Relaxed structures: Bi2RuFeO6

In Bi2RuFeO6, every Ru atom was replaced by Al, Sc or Mn. Each began in the structure of Bi2RuFeO6, and the atoms and the lattice relaxed within its symmetry.

Bi2AlFeO6 (R3), held on the lattice of Bi2RuFeO6, spin-polarized, relaxed in PBE (VASP):
{"group": "R3", "cell": {"a": 5.665, "c": 13.85}, "sites": [["Al", "3a", 0, 0, 0.7834], ["Bi", "3a", 0, 0, 0.0045], ["Bi", "3a", 0, 0, 0.4982], ["Fe", "3a", 0, 0, 0.2737], ["O", "9b", 0.0031, 0.4379, 0.0523], ["O", "9b", 0.024, 0.5703, 0.5472]]}
